Relaxed structures from a DFT study of Ru on Si's site in Si (Fd-3m)

They can include metastable forms and reference structures, such as a clean host or a free molecule. Learned potentials proposed many of the starting structures, and made any amorphous part.

A periodic cell (RuSi53, charge -2), relaxed in r2SCAN:
54
Lattice="8.1665 -8.1665 0 8.1665 0 8.1665 0 -8.1665 8.1665" pbc="T T T"
Si 7.628 -6.294 1.874
Si 1.877 -0.531 1.872
Si 4.766 -3.399 2.003
Si 8.867 -10.159 3.341
Si 6.17 -7.466 3.341
Si 3.416 -4.751 3.402
Si 7.48 -8.851 4.73
Si 4.796 -6.133 4.725
Si 10.209 -6.123 4.734
Si 2.031 -3.375 4.727
Si 7.502 -3.416 4.746
Si 4.745 -0.667 4.742
Si 6.135 -10.2 6.131
Si 11.568 -10.21 6.116
Si 8.845 -7.489 6.109
Si 6.124 -4.764 6.117
Si 8.91 -12.913 6.155
Si 3.431 -7.423 6.151
Si 7.495 -11.571 7.48
Si 4.766 -8.838 7.479
Si 10.204 -8.847 7.481
Si 7.487 -6.129 7.479
Si 12.925 -6.13 7.482
Si 4.762 -3.404 7.471
Si 10.2 -3.403 7.484
Si 2.184 -5.998 7.554
Si 7.397 -0.753 7.663
Ru 8.875 -15.62 8.533
Si 6.163 -12.971 8.843
Si 3.363 -10.167 8.843
Si 11.643 -12.859 8.875
Si 14.216 -10.282 8.876
Si 8.85 -10.209 8.862
Si 6.127 -7.483 8.862
Si 11.565 -7.492 8.862
Si 8.84 -4.768 8.862
Si 10.216 -11.563 10.228
Si 12.914 -8.864 10.23
Si 7.49 -8.843 10.226
Si 4.772 -6.117 10.229
Si 10.203 -6.129 10.226
Si 7.471 -3.416 10.229
Si 11.517 -15.678 11.513
Si 8.821 -12.983 11.512
Si 14.311 -12.957 11.623
Si 6.114 -10.219 11.575
Si 11.541 -10.191 11.624
Si 8.846 -7.486 11.617
Si 12.928 -11.572 12.947
Si 10.196 -8.829 13.011
Si 7.5 -6.14 13.012
Si 14.287 -15.709 14.35
Si 11.554 -12.942 14.298
Si 8.792 -10.2 14.354

A periodic cell (RuSi53), relaxed in r2SCAN:
54
Lattice="8.1665 -8.1665 0 8.1665 0 8.1665 0 -8.1665 8.1665" pbc="T T T"
Si 7.498 -6.119 2.047
Si 2.046 -0.668 2.047
Si 4.772 -3.394 2.061
Si 8.842 -10.205 3.415
Si 6.127 -7.487 3.415
Si 3.406 -4.76 3.418
Si 7.494 -8.837 4.77
Si 4.765 -6.115 4.779
Si 10.218 -6.116 4.771
Si 2.052 -3.401 4.78
Si 7.491 -3.387 4.778
Si 4.778 -0.674 4.778
Si 8.843 -12.932 6.144
Si 6.134 -10.197 6.13
Si 11.578 -10.2 6.138
Si 3.4 -7.486 6.143
Si 8.855 -7.476 6.134
Si 6.132 -4.756 6.137
Si 7.495 -11.553 7.486
Si 4.777 -8.836 7.486
Si 10.216 -8.837 7.491
Si 2.018 -6.148 7.524
Si 7.495 -6.117 7.492
Si 12.933 -6.115 7.487
Si 4.772 -3.394 7.489
Si 10.219 -3.401 7.487
Si 7.524 -0.643 7.52
Si 6.132 -12.918 8.838
Si 11.571 -12.927 8.843
Si 3.414 -10.201 8.837
Si 14.303 -10.196 8.844
Ru 8.853 -15.646 8.902
Si 8.855 -10.199 8.857
Si 6.133 -7.477 8.858
Si 11.578 -7.477 8.857
Si 8.855 -4.755 8.857
Si 10.224 -11.56 10.205
Si 7.497 -8.835 10.214
Si 12.941 -8.842 10.206
Si 4.771 -6.11 10.205
Si 10.215 -6.117 10.213
Si 7.49 -3.393 10.206
Si 11.584 -15.63 11.58
Si 8.872 -12.916 11.58
Si 14.298 -12.919 11.573
Si 6.138 -10.195 11.582
Si 11.582 -10.2 11.572
Si 8.856 -7.476 11.582
Si 12.94 -11.559 12.932
Si 10.222 -8.84 12.929
Si 7.491 -6.112 12.93
Si 14.309 -15.631 14.308
Si 11.579 -12.922 14.296
Si 8.872 -10.191 14.308

A periodic cell (RuSi53, charge -1, atomic moments summing to 0.5 μB), relaxed in r2SCAN:
54
Lattice="8.1665 -8.1665 0 8.1665 0 8.1665 0 -8.1665 8.1665" pbc="T T T"
Si 7.556 -6.208 1.962
Si 4.765 -3.4 2.02
Si 1.959 -0.606 1.962
Si 8.852 -10.189 3.372
Si 6.143 -7.479 3.373
Si 3.408 -4.758 3.399
Si 7.484 -8.848 4.74
Si 4.778 -6.124 4.742
Si 10.21 -6.124 4.742
Si 2.04 -3.39 4.743
Si 4.758 -0.676 4.749
Si 7.49 -3.406 4.75
Si 8.87 -12.921 6.132
Si 6.13 -10.202 6.119
Si 11.571 -10.209 6.119
Si 3.416 -7.46 6.13
Si 8.846 -7.486 6.112
Si 6.123 -4.761 6.12
Si 7.491 -11.565 7.472
Si 4.768 -8.841 7.472
Si 10.208 -8.846 7.475
Si 2.103 -6.07 7.511
Si 7.488 -6.125 7.475
Si 12.926 -6.126 7.472
Si 4.766 -3.399 7.477
Si 10.207 -3.405 7.473
Si 7.453 -0.707 7.561
Ru 8.864 -15.634 8.715
Si 6.144 -12.949 8.831
Si 11.599 -12.901 8.839
Si 3.383 -10.187 8.831
Si 8.85 -10.208 8.848
Si 14.264 -10.234 8.844
Si 6.126 -7.483 8.849
Si 11.569 -7.487 8.848
Si 8.845 -4.763 8.848
Si 10.217 -11.569 10.202
Si 12.929 -8.853 10.204
Si 7.491 -8.843 10.208
Si 4.764 -6.117 10.201
Si 10.207 -6.125 10.207
Si 7.478 -3.403 10.204
Si 11.55 -15.657 11.539
Si 8.844 -12.95 11.539
Si 14.299 -12.939 11.579
Si 6.122 -10.21 11.566
Si 11.56 -10.2 11.58
Si 8.849 -7.483 11.586
Si 12.931 -11.569 12.925
Si 10.208 -8.84 12.953
Si 7.49 -6.126 12.953
Si 14.293 -15.669 14.31
Si 11.564 -12.934 14.284
Si 8.832 -10.202 14.312

A periodic cell (RuSi127, charge -1, atomic moments summing to 0.5 μB), relaxed in r2SCAN:
128
Lattice="10.8887 -10.8887 0 10.8887 0 10.8887 0 -10.8887 10.8887" pbc="T T T"
Si 10.275 -8.934 1.97
Si 7.497 -6.134 2.032
Si 4.754 -3.391 2.032
Si 1.956 -0.609 1.969
Si 11.572 -12.912 3.376
Si 8.863 -10.204 3.378
Si 6.128 -7.485 3.4
Si 3.402 -4.76 3.4
Si 10.204 -11.573 4.748
Si 7.495 -8.853 4.748
Si 12.933 -8.844 4.748
Si 10.216 -6.134 4.746
Si 2.035 -3.393 4.747
Si 4.754 -0.672 4.746
Si 4.764 -6.124 4.759
Si 7.487 -3.401 4.761
Si 11.575 -15.646 6.119
Si 8.85 -12.927 6.122
Si 14.29 -12.928 6.113
Si 6.131 -10.2 6.119
Si 11.568 -10.209 6.108
Si 3.404 -7.484 6.127
Si 8.849 -7.487 6.113
Si 6.125 -4.763 6.122
Si 10.209 -14.291 7.48
Si 7.485 -11.567 7.48
Si 12.928 -11.566 7.474
Si 4.769 -8.847 7.482
Si 10.211 -8.849 7.474
Si 15.652 -8.846 7.48
Si 2.041 -6.121 7.484
Si 7.49 -6.127 7.478
Si 12.931 -6.124 7.481
Si 4.761 -3.398 7.478
Si 10.211 -3.398 7.49
Si 7.488 -0.677 7.488
Si 8.851 -15.652 8.848
Si 14.294 -15.649 8.847
Si 6.126 -12.926 8.848
Si 11.57 -12.928 8.843
Si 17.013 -12.932 8.848
Si 8.849 -10.206 8.842
Si 14.289 -10.209 8.843
Si 6.127 -7.483 8.847
Si 11.568 -7.487 8.843
Si 8.845 -4.764 8.848
Si 11.587 -18.373 8.863
Si 3.408 -10.19 8.86
Si 10.21 -17.016 10.204
Si 7.488 -14.289 10.205
Si 12.928 -14.29 10.206
Si 4.762 -11.567 10.204
Si 10.209 -11.568 10.205
Si 15.652 -11.566 10.206
Si 2.102 -8.793 10.242
Si 7.487 -8.848 10.206
Si 12.93 -8.846 10.205
Si 18.375 -8.846 10.203
Si 4.785 -6.103 10.206
Si 10.211 -6.124 10.206
Si 15.651 -6.125 10.205
Si 7.47 -3.418 10.207
Si 12.931 -3.401 10.204
Si 10.176 -0.707 10.287
Ru 11.586 -21.077 11.444
Si 8.872 -18.401 11.565
Si 14.333 -18.334 11.565
Si 6.125 -15.651 11.566
Si 11.572 -15.658 11.569
Si 17.016 -15.649 11.559
Si 19.698 -12.966 11.569
Si 3.376 -12.904 11.565
Si 8.848 -12.929 11.573
Si 14.292 -12.93 11.569
Si 6.12 -10.205 11.569
Si 11.569 -10.207 11.57
Si 17.018 -10.211 11.57
Si 8.848 -7.485 11.569
Si 14.29 -7.486 11.572
Si 11.566 -4.758 11.57
Si 12.936 -17.017 12.928
Si 10.212 -14.293 12.927
Si 15.654 -14.294 12.927
Si 7.484 -11.565 12.928
Si 12.931 -11.568 12.932
Si 18.375 -11.576 12.931
Si 4.76 -8.841 12.928
Si 10.209 -8.846 12.932
Si 15.655 -8.849 12.927
Si 7.483 -6.122 12.926
Si 12.927 -6.121 12.927
Si 10.2 -3.401 12.931
Si 14.266 -21.102 14.259
Si 11.564 -18.401 14.258
Si 17.016 -18.377 14.292
Si 8.848 -15.655 14.289
Si 14.288 -15.65 14.292
Si 19.737 -15.657 14.293
Si 6.122 -12.929 14.289
Si 11.568 -12.929 14.295
Si 17.008 -12.929 14.293
Si 8.848 -10.209 14.295
Si 14.292 -10.206 14.295
Si 11.571 -7.485 14.295
Si 15.653 -17.013 15.65
Si 12.932 -14.287 15.657
Si 18.375 -14.291 15.651
Si 10.213 -11.564 15.658
Si 15.65 -11.568 15.659
Si 7.489 -8.845 15.657
Si 12.927 -8.849 15.658
Si 10.208 -6.127 15.659
Si 17.01 -21.1 17.01
Si 14.288 -18.377 17.009
Si 19.745 -18.383 17.03
Si 11.566 -15.655 17.01
Si 17.013 -15.652 17.015
Si 8.848 -12.929 17.017
Si 14.283 -12.92 17.029
Si 11.57 -10.207 17.032
Si 18.377 -17.014 18.376
Si 15.651 -14.289 18.376
Si 12.926 -11.562 18.402
Si 10.214 -8.851 18.403
Si 17.012 -18.376 19.736
Si 14.289 -15.652 19.736
Si 19.743 -21.111 19.763
Si 11.555 -12.918 19.766

A periodic cell (RuSi127), relaxed in r2SCAN:
128
Lattice="10.8887 -10.8887 0 10.8887 0 10.8887 0 -10.8887 10.8887" pbc="T T T"
Si 10.231 -8.869 2.019
Si 7.486 -6.124 2.043
Si 4.765 -3.403 2.044
Si 2.022 -0.66 2.021
Si 11.564 -12.926 3.398
Si 8.852 -10.212 3.397
Si 6.125 -7.488 3.4
Si 3.4 -4.764 3.399
Si 10.207 -11.569 4.762
Si 7.486 -8.847 4.762
Si 12.931 -8.845 4.762
Si 4.765 -6.123 4.761
Si 10.208 -6.124 4.762
Si 2.042 -3.403 4.763
Si 7.486 -3.403 4.762
Si 4.765 -0.681 4.763
Si 11.566 -15.654 6.125
Si 8.847 -12.93 6.122
Si 14.287 -12.926 6.122
Si 6.123 -10.21 6.125
Si 11.569 -10.208 6.119
Si 3.402 -7.486 6.121
Si 8.852 -7.49 6.122
Si 6.125 -4.764 6.124
Si 10.206 -14.292 7.484
Si 7.485 -11.572 7.484
Si 12.927 -11.566 7.486
Si 4.762 -8.843 7.487
Si 10.212 -8.85 7.486
Si 15.654 -8.844 7.484
Si 2.046 -6.126 7.486
Si 7.489 -6.126 7.481
Si 12.933 -6.123 7.484
Si 4.763 -3.401 7.481
Si 10.204 -3.402 7.486
Si 7.487 -0.685 7.486
Si 11.564 -18.378 8.849
Si 8.848 -15.655 8.847
Si 14.291 -15.65 8.847
Si 6.122 -12.929 8.846
Si 11.568 -12.932 8.844
Si 17.011 -12.93 8.848
Si 3.398 -10.213 8.849
Si 8.846 -10.209 8.844
Si 14.293 -10.207 8.844
Si 6.128 -7.486 8.847
Si 11.571 -7.484 8.844
Si 8.848 -4.765 8.848
Si 10.206 -17.016 10.208
Si 7.485 -14.292 10.204
Si 12.927 -14.291 10.209
Si 4.761 -11.571 10.208
Si 10.208 -11.569 10.205
Si 15.653 -11.565 10.209
Si 2.021 -8.867 10.229
Si 7.486 -8.85 10.209
Si 12.931 -8.847 10.205
Si 18.378 -8.846 10.206
Si 4.762 -6.127 10.205
Si 10.212 -6.124 10.209
Si 15.654 -6.124 10.203
Si 7.488 -3.4 10.206
Si 12.931 -3.4 10.206
Si 10.229 -0.659 10.229
Ru 11.572 -21.099 11.569
Si 8.851 -18.379 11.566
Si 14.287 -18.378 11.577
Si 6.125 -15.652 11.565
Si 11.565 -15.654 11.568
Si 17.013 -15.652 11.57
Si 3.399 -12.927 11.565
Si 8.846 -12.931 11.565
Si 14.293 -12.931 11.566
Si 19.74 -12.925 11.577
Si 6.123 -10.212 11.568
Si 11.569 -10.208 11.566
Si 17.016 -10.204 11.568
Si 8.847 -7.484 11.566
Si 14.293 -7.484 11.565
Si 11.573 -4.762 11.568
Si 12.928 -17.013 12.93
Si 10.209 -14.289 12.928
Si 15.652 -14.291 12.93
Si 7.489 -11.569 12.928
Si 12.931 -11.569 12.927
Si 18.374 -11.567 12.93
Si 4.765 -8.849 12.93
Si 10.208 -8.847 12.927
Si 15.65 -8.847 12.928
Si 7.486 -6.125 12.93
Si 12.93 -6.128 12.928
Si 10.21 -3.404 12.929
Si 14.288 -21.091 14.287
Si 11.574 -18.379 14.286
Si 17.012 -18.374 14.288
Si 8.849 -15.652 14.289
Si 14.291 -15.654 14.288
Si 19.736 -15.65 14.288
Si 6.126 -12.928 14.289
Si 11.572 -12.931 14.29
Si 17.015 -12.93 14.288
Si 8.847 -10.206 14.29
Si 14.292 -10.21 14.291
Si 11.567 -7.486 14.291
Si 10.21 -11.568 15.649
Si 12.929 -8.848 15.65
Si 15.653 -17.013 15.65
Si 12.933 -14.292 15.651
Si 18.375 -14.291 15.651
Si 15.654 -11.572 15.651
Si 7.486 -8.844 15.651
Si 10.206 -6.124 15.651
Si 17.015 -21.093 17.013
Si 14.292 -18.374 17.01
Si 19.737 -18.375 17.013
Si 11.572 -15.651 17.013
Si 17.014 -15.652 17.012
Si 8.849 -12.929 17.011
Si 14.29 -12.929 17.013
Si 11.569 -10.209 17.013
Si 18.376 -17.014 18.373
Si 15.652 -14.29 18.373
Si 12.93 -11.569 18.374
Si 10.209 -8.847 18.373
Si 19.74 -21.092 19.737
Si 17.016 -18.375 19.734
Si 14.29 -15.65 19.735
Si 11.573 -12.926 19.737

A periodic cell (RuSi127, charge -1, atomic moments summing to 0.4 μB), relaxed in r2SCAN:
128
Lattice="10.8887 -10.8887 0 10.8887 0 10.8887 0 -10.8887 10.8887" pbc="T T T"
Si 10.235 -8.88 2.035
Si 7.489 -6.128 2.035
Si 4.757 -3.394 2.032
Si 1.986 -0.626 1.986
Si 11.571 -12.912 3.382
Si 8.85 -10.206 3.398
Si 6.128 -7.486 3.4
Si 3.401 -4.757 3.398
Si 10.207 -11.569 4.756
Si 7.487 -8.849 4.763
Si 12.93 -8.846 4.755
Si 4.765 -6.121 4.758
Si 10.211 -6.124 4.764
Si 2.037 -3.393 4.754
Si 7.485 -3.401 4.759
Si 4.758 -0.673 4.754
Si 11.572 -15.649 6.119
Si 8.85 -12.928 6.121
Si 14.292 -12.928 6.117
Si 6.126 -10.205 6.12
Si 11.569 -10.208 6.117
Si 3.406 -7.483 6.123
Si 8.847 -7.484 6.121
Si 6.125 -4.762 6.121
Si 10.208 -14.293 7.484
Si 7.486 -11.569 7.483
Si 12.93 -11.569 7.481
Si 4.769 -8.848 7.481
Si 10.209 -8.847 7.482
Si 15.653 -8.847 7.484
Si 2.04 -6.124 7.484
Si 7.489 -6.123 7.484
Si 12.931 -6.124 7.483
Si 4.764 -3.4 7.482
Si 10.212 -3.401 7.485
Si 7.491 -0.676 7.488
Si 8.852 -15.658 8.849
Si 14.294 -15.653 8.842
Si 6.124 -12.927 8.848
Si 11.571 -12.932 8.844
Si 17.017 -12.929 8.843
Si 3.403 -10.205 8.845
Si 8.846 -10.206 8.845
Si 14.292 -10.209 8.844
Si 6.125 -7.484 8.842
Si 11.568 -7.484 8.845
Si 8.848 -4.759 8.843
Si 11.577 -18.385 8.853
Si 10.212 -17.024 10.208
Si 7.488 -14.293 10.204
Si 12.932 -14.294 10.206
Si 4.76 -11.567 10.206
Si 10.209 -11.569 10.205
Si 15.655 -11.57 10.207
Si 2.045 -8.869 10.22
Si 7.485 -8.845 10.207
Si 12.93 -8.847 10.205
Si 18.384 -8.849 10.208
Si 4.769 -6.122 10.206
Si 10.208 -6.122 10.207
Si 15.654 -6.125 10.205
Si 7.488 -3.401 10.206
Si 12.93 -3.396 10.206
Si 10.242 -0.668 10.239
Ru 11.555 -21.062 11.54
Si 8.86 -18.388 11.573
Si 14.291 -18.377 11.563
Si 11.57 -15.657 11.566
Si 6.124 -15.65 11.566
Si 17.016 -15.65 11.565
Si 3.385 -12.911 11.567
Si 8.848 -12.93 11.566
Si 14.293 -12.932 11.567
Si 19.742 -12.925 11.566
Si 6.122 -10.207 11.566
Si 11.569 -10.207 11.568
Si 17.017 -10.208 11.567
Si 8.846 -7.483 11.567
Si 14.291 -7.485 11.567
Si 11.569 -4.759 11.566
Si 12.929 -17.022 12.925
Si 10.21 -14.294 12.927
Si 15.654 -14.294 12.93
Si 7.486 -11.568 12.927
Si 12.932 -11.57 12.93
Si 18.381 -11.568 12.927
Si 4.759 -8.846 12.927
Si 10.208 -8.845 12.93
Si 15.654 -8.847 12.928
Si 7.485 -6.123 12.93
Si 12.93 -6.122 12.928
Si 10.208 -3.397 12.928
Si 14.275 -21.097 14.271
Si 11.566 -18.378 14.285
Si 17.011 -18.376 14.286
Si 8.848 -15.655 14.289
Si 14.288 -15.658 14.284
Si 19.738 -15.649 14.286
Si 6.12 -12.927 14.287
Si 11.569 -12.932 14.291
Si 17.017 -12.928 14.285
Si 8.846 -10.208 14.291
Si 14.293 -10.207 14.291
Si 11.57 -7.483 14.291
Si 15.651 -17.015 15.65
Si 12.933 -14.294 15.651
Si 18.375 -14.291 15.65
Si 10.21 -11.568 15.654
Si 15.656 -11.571 15.651
Si 7.485 -8.844 15.652
Si 12.931 -8.846 15.654
Si 10.207 -6.122 15.652
Si 17.013 -21.096 17.009
Si 14.288 -18.378 17.009
Si 19.739 -18.376 17.015
Si 11.567 -15.65 17.012
Si 17.013 -15.653 17.012
Si 8.846 -12.93 17.013
Si 14.29 -12.928 17.013
Si 11.57 -10.207 17.016
Si 18.375 -17.015 18.376
Si 15.652 -14.291 18.376
Si 12.932 -11.569 18.377
Si 10.21 -8.846 18.38
Si 19.752 -21.101 19.747
Si 17.017 -18.38 19.738
Si 14.288 -15.651 19.737
Si 11.568 -12.923 19.739

A periodic cell (RuSi53), relaxed in HSE06:
54
Lattice="8.1665 -8.1665 0 8.1665 0 8.1665 0 -8.1665 8.1665" pbc="T T T"
Si 7.505 -6.125 2.039
Si 2.04 -0.662 2.04
Si 4.773 -3.393 2.052
Si 8.844 -10.203 3.413
Si 6.13 -7.484 3.413
Si 3.409 -4.758 3.418
Si 7.494 -8.836 4.768
Si 4.763 -6.119 4.78
Si 10.217 -6.116 4.77
Si 2.047 -3.403 4.78
Si 7.497 -3.386 4.78
Si 4.78 -0.668 4.779
Si 6.133 -10.197 6.129
Si 11.578 -10.2 6.135
Si 8.856 -7.477 6.135
Si 6.132 -4.755 6.136
Si 8.846 -12.939 6.152
Si 3.393 -7.482 6.151
Si 7.497 -11.552 7.485
Si 4.778 -8.834 7.484
Si 10.218 -8.838 7.491
Si 2.007 -6.158 7.536
Si 7.495 -6.115 7.491
Si 12.934 -6.119 7.486
Si 4.771 -3.394 7.489
Si 10.215 -3.401 7.486
Si 7.533 -0.634 7.531
Si 6.136 -12.924 8.835
Si 11.569 -12.93 8.836
Si 3.408 -10.196 8.834
Si 14.306 -10.194 8.838
Ru 8.851 -15.649 8.909
Si 8.857 -10.2 8.86
Si 6.132 -7.475 8.859
Si 11.579 -7.478 8.861
Si 8.854 -4.754 8.86
Si 10.227 -11.564 10.204
Si 7.495 -8.837 10.213
Si 12.947 -8.843 10.204
Si 4.767 -6.108 10.204
Si 10.215 -6.117 10.215
Si 7.488 -3.388 10.205
Si 11.58 -15.632 11.578
Si 8.871 -12.919 11.577
Si 14.299 -12.92 11.57
Si 6.136 -10.197 11.585
Si 11.581 -10.198 11.57
Si 8.855 -7.478 11.584
Si 12.939 -11.56 12.928
Si 10.224 -8.839 12.931
Si 7.491 -6.111 12.93
Si 14.317 -15.634 14.314
Si 11.578 -12.922 14.297
Si 8.869 -10.183 14.314

A periodic cell (RuSi53, charge -1, net moment 1 μB), relaxed in HSE06:
54
Lattice="8.1665 -8.1665 0 8.1665 0 8.1665 0 -8.1665 8.1665" pbc="T T T"
Si 7.563 -6.219 1.955
Si 4.766 -3.399 2.012
Si 1.949 -0.6 1.953
Si 8.858 -10.186 3.371
Si 6.144 -7.472 3.372
Si 3.41 -4.756 3.4
Si 7.484 -8.846 4.735
Si 4.773 -6.13 4.744
Si 10.21 -6.123 4.737
Si 2.035 -3.394 4.746
Si 4.761 -0.667 4.75
Si 7.5 -3.403 4.752
Si 8.874 -12.932 6.139
Si 6.132 -10.201 6.118
Si 11.571 -10.208 6.115
Si 3.406 -7.456 6.137
Si 8.847 -7.486 6.109
Si 6.124 -4.761 6.115
Si 7.492 -11.569 7.469
Si 4.764 -8.841 7.468
Si 10.208 -8.844 7.473
Si 2.097 -6.076 7.528
Si 7.488 -6.124 7.473
Si 12.93 -6.126 7.472
Si 4.765 -3.401 7.474
Si 10.207 -3.402 7.472
Si 7.457 -0.702 7.577
Ru 8.862 -15.634 8.715
Si 6.152 -12.955 8.834
Si 11.601 -12.9 8.841
Si 3.377 -10.18 8.833
Si 8.849 -10.208 8.848
Si 14.261 -10.236 8.844
Si 6.124 -7.484 8.847
Si 11.57 -7.486 8.848
Si 8.846 -4.762 8.848
Si 10.214 -11.571 10.202
Si 12.934 -8.85 10.204
Si 7.488 -8.844 10.208
Si 4.762 -6.12 10.203
Si 10.207 -6.125 10.207
Si 7.481 -3.399 10.203
Si 11.544 -15.663 11.534
Si 8.837 -12.956 11.533
Si 14.3 -12.939 11.576
Si 6.121 -10.213 11.57
Si 11.56 -10.199 11.575
Si 8.848 -7.485 11.587
Si 12.931 -11.567 12.922
Si 10.21 -8.841 12.953
Si 7.49 -6.125 12.952
Si 14.302 -15.672 14.318
Si 11.564 -12.935 14.285
Si 8.829 -10.192 14.32

A periodic cell (RuSi53, charge -2), relaxed in HSE06:
54
Lattice="8.1665 -8.1665 0 8.1665 0 8.1665 0 -8.1665 8.1665" pbc="T T T"
Si 7.641 -6.308 1.865
Si 1.864 -0.517 1.863
Si 4.766 -3.4 1.995
Si 8.882 -10.155 3.34
Si 6.175 -7.451 3.343
Si 3.416 -4.748 3.403
Si 7.481 -8.853 4.719
Si 4.789 -6.137 4.728
Si 10.21 -6.123 4.726
Si 2.026 -3.38 4.731
Si 7.508 -3.412 4.748
Si 4.75 -0.661 4.745
Si 6.138 -10.196 6.132
Si 11.566 -10.208 6.114
Si 8.843 -7.489 6.102
Si 6.127 -4.767 6.113
Si 8.914 -12.923 6.161
Si 3.421 -7.419 6.156
Si 7.496 -11.577 7.478
Si 4.759 -8.839 7.478
Si 10.202 -8.843 7.479
Si 7.49 -6.129 7.48
Si 12.932 -6.13 7.482
Si 4.761 -3.407 7.465
Si 10.203 -3.398 7.482
Si 2.181 -6.002 7.571
Si 7.397 -0.753 7.676
Ru 8.873 -15.622 8.52
Si 6.174 -12.98 8.851
Si 11.646 -12.856 8.879
Si 14.21 -10.287 8.877
Si 3.353 -10.158 8.852
Si 8.848 -10.21 8.862
Si 6.124 -7.486 8.862
Si 11.568 -7.492 8.863
Si 8.842 -4.762 8.864
Si 10.209 -11.57 10.231
Si 12.926 -8.856 10.232
Si 7.49 -8.844 10.228
Si 4.766 -6.124 10.23
Si 10.204 -6.129 10.226
Si 7.475 -3.406 10.232
Si 11.512 -15.69 11.511
Si 8.808 -12.989 11.51
Si 14.307 -12.954 11.616
Si 6.112 -10.221 11.577
Si 11.544 -10.192 11.615
Si 8.848 -7.487 11.621
Si 12.929 -11.57 12.946
Si 10.2 -8.835 13.01
Si 7.496 -6.136 13.009
Si 11.553 -12.945 14.298
Si 14.297 -15.712 14.355
Si 8.787 -10.191 14.361

A periodic cell (RuSi53), relaxed in DD-RSH-CAM:
54
Lattice="8.1665 -8.1665 0 8.1665 0 8.1665 0 -8.1665 8.1665" pbc="T T T"
Si 7.508 -6.128 2.035
Si 2.037 -0.659 2.035
Si 4.773 -3.393 2.052
Si 8.845 -10.201 3.412
Si 6.131 -7.483 3.411
Si 3.409 -4.758 3.418
Si 7.495 -8.836 4.767
Si 4.763 -6.12 4.78
Si 10.217 -6.116 4.769
Si 2.046 -3.404 4.781
Si 7.498 -3.386 4.78
Si 4.78 -0.667 4.779
Si 6.134 -10.197 6.129
Si 11.578 -10.2 6.136
Si 8.855 -7.478 6.135
Si 6.131 -4.755 6.136
Si 8.848 -12.942 6.154
Si 3.39 -7.48 6.154
Si 7.497 -11.552 7.484
Si 4.778 -8.834 7.484
Si 10.218 -8.838 7.491
Si 1.999 -6.166 7.544
Si 7.495 -6.115 7.491
Si 12.934 -6.12 7.485
Si 4.771 -3.394 7.49
Si 10.214 -3.401 7.485
Si 7.54 -0.626 7.537
Si 6.137 -12.925 8.834
Si 11.566 -12.933 8.833
Si 3.408 -10.196 8.834
Si 14.309 -10.191 8.834
Ru 8.85 -15.65 8.915
Si 8.858 -10.201 8.86
Si 6.131 -7.475 8.86
Si 11.579 -7.478 8.861
Si 8.853 -4.754 8.861
Si 10.227 -11.565 10.202
Si 7.495 -8.836 10.213
Si 12.948 -8.844 10.203
Si 4.765 -6.107 10.203
Si 10.215 -6.117 10.214
Si 7.488 -3.386 10.204
Si 11.578 -15.633 11.576
Si 8.87 -12.92 11.576
Si 14.299 -12.92 11.57
Si 6.136 -10.197 11.585
Si 11.581 -10.198 11.57
Si 8.855 -7.478 11.585
Si 12.939 -11.56 12.927
Si 10.225 -8.839 12.931
Si 7.491 -6.11 12.931
Si 14.319 -15.636 14.316
Si 11.578 -12.922 14.297
Si 8.868 -10.18 14.316

A periodic cell (RuSi53, charge -1, net moment 1 μB), relaxed in DD-RSH-CAM:
54
Lattice="8.1665 -8.1665 0 8.1665 0 8.1665 0 -8.1665 8.1665" pbc="T T T"
Si 1.948 -0.599 1.949
Si 7.564 -6.219 1.95
Si 4.766 -3.4 2.012
Si 8.859 -10.185 3.369
Si 6.146 -7.471 3.37
Si 3.41 -4.756 3.401
Si 7.484 -8.846 4.733
Si 4.773 -6.131 4.744
Si 10.21 -6.123 4.736
Si 2.033 -3.394 4.746
Si 4.761 -0.667 4.75
Si 7.501 -3.404 4.752
Si 8.877 -12.934 6.141
Si 6.132 -10.201 6.118
Si 11.572 -10.209 6.116
Si 3.403 -7.452 6.139
Si 8.846 -7.486 6.109
Si 6.124 -4.761 6.115
Si 7.493 -11.569 7.468
Si 4.764 -8.839 7.467
Si 10.208 -8.845 7.473
Si 2.089 -6.084 7.536
Si 7.488 -6.124 7.473
Si 12.93 -6.126 7.471
Si 4.765 -3.401 7.475
Si 10.206 -3.402 7.471
Si 7.464 -0.695 7.583
Ru 8.861 -15.635 8.723
Si 6.152 -12.955 8.832
Si 11.598 -12.902 8.838
Si 3.377 -10.18 8.832
Si 8.849 -10.209 8.849
Si 14.264 -10.234 8.84
Si 6.124 -7.484 8.848
Si 11.57 -7.487 8.849
Si 8.845 -4.761 8.849
Si 10.215 -11.572 10.201
Si 12.935 -8.851 10.203
Si 7.489 -8.844 10.208
Si 4.761 -6.119 10.201
Si 10.207 -6.125 10.208
Si 7.48 -3.397 10.202
Si 11.543 -15.664 11.532
Si 8.837 -12.957 11.531
Si 14.3 -12.939 11.576
Si 6.121 -10.213 11.571
Si 11.56 -10.198 11.575
Si 8.848 -7.485 11.588
Si 12.931 -11.567 12.921
Si 10.21 -8.84 12.954
Si 7.49 -6.125 12.954
Si 14.305 -15.674 14.32
Si 11.563 -12.936 14.284
Si 8.827 -10.189 14.322
